Relaxed structures: LaAlO3

In LaAlO3, a fraction x of the Al atoms was replaced by Ga. Every composition used one cell of 10 atoms with 2 of these sites, and the atoms and the lattice relaxed.

La2AlGaO6 (R-3), relaxed in PBE (Quantum ESPRESSO):
{"group": "R-3", "cell": {"a": 5.508, "c": 13.334}, "sites": [["Al", "3b", 0, 0, 0.5], ["Ga", "3a", 0, 0, 0], ["La", "6c", 0, 0, 0.2503], ["O", "18f", 0.0072, 0.4473, 0.2487]]}
